Relaxed structures: TaWS4

One point defect at a time was put into TaWS4: S vacancy (site 1 of 4); Ta interstitial. The perfect cell has 36 atoms. Its lattice was held, and the atoms relaxed.

A neutral S vacancy (site 1 of 4) in TaWS4 (Cm), 36-atom cell, relaxed in PBE+D3(BJ):
35
Lattice="5.2005 4.8493 5.456 -5.2005 4.8493 -5.456 -6.7834 4.8493 5.6577" pbc="T T T"
S -3.974 4.856 -3.379
W -5.63 6.466 -2.655
S -1.446 1.616 -1.184
S -1.423 4.888 -1.234
S -1.423 8.043 -1.234
S -7.427 6.466 -1.043
S -4.315 6.466 -0.634
Ta -0.044 3.241 -0.021
Ta -5.984 4.842 0.109
Ta -5.984 8.09 0.109
S -1.817 6.466 1.645
S -1.835 3.237 1.665
S -1.835 9.694 1.665
S -7.797 8.125 1.762
S 1.227 3.226 2.077
S 1.24 6.466 2.088
S -4.711 4.862 2.21
S -4.711 8.069 2.21
S -4.813 11.315 2.187
W -0.421 4.857 2.784
W -0.421 8.075 2.784
W -6.406 6.466 2.876
W -6.354 9.665 2.909
S -2.218 4.87 4.431
S -2.218 8.061 4.431
S 0.907 4.856 4.814
S 0.907 8.076 4.814
S -5.138 6.466 4.936
S -5.093 9.681 4.932
S -5.093 12.949 4.932
Ta 5.156 4.841 5.435
Ta -0.74 6.466 5.526
Ta -6.785 11.315 5.62
S -2.597 9.655 7.218
W -1.153 8.116 8.365

A neutral Ta interstitial in TaWS4 (Cm), 36-atom cell, relaxed in PBE+D3(BJ):
37
Lattice="5.2005 4.8493 5.456 -5.2005 4.8493 -5.456 -6.7834 4.8493 5.6577" pbc="T T T"
Ta -5.199 4.849 -5.433
S -3.914 4.849 -3.304
W -5.596 6.49 -2.683
S -1.411 1.59 -1.14
S -1.465 4.849 -1.143
S -7.438 6.445 -1.105
S -1.411 8.109 -1.14
S -4.335 6.495 -0.619
Ta -0.012 3.242 0.015
Ta -0.012 6.456 0.015
Ta -6.062 8.079 0.085
Ta -8.826 9.699 0.642
S -1.824 3.214 1.624
S -1.824 6.484 1.624
S -1.792 9.699 1.661
S -7.849 7.934 1.852
S 1.279 3.248 2.099
S 1.279 6.451 2.099
S -4.689 4.849 2.159
S -4.784 8.1 2.171
S -4.784 11.297 2.171
W -0.401 4.849 2.731
W -0.395 8.058 2.773
W -6.386 6.396 2.893
W -6.47 9.699 2.885
S -2.23 4.849 4.22
S -2.238 8.103 4.351
S 0.84 4.849 4.836
S 0.865 8.052 4.837
S -5.068 6.501 4.926
S -5.121 9.699 4.9
S -5.068 12.896 4.926
Ta -0.861 6.469 5.541
Ta -0.801 9.699 5.541
S -2.618 9.699 7.206
S -2.648 6.614 7.308
W -1.185 8.152 8.349
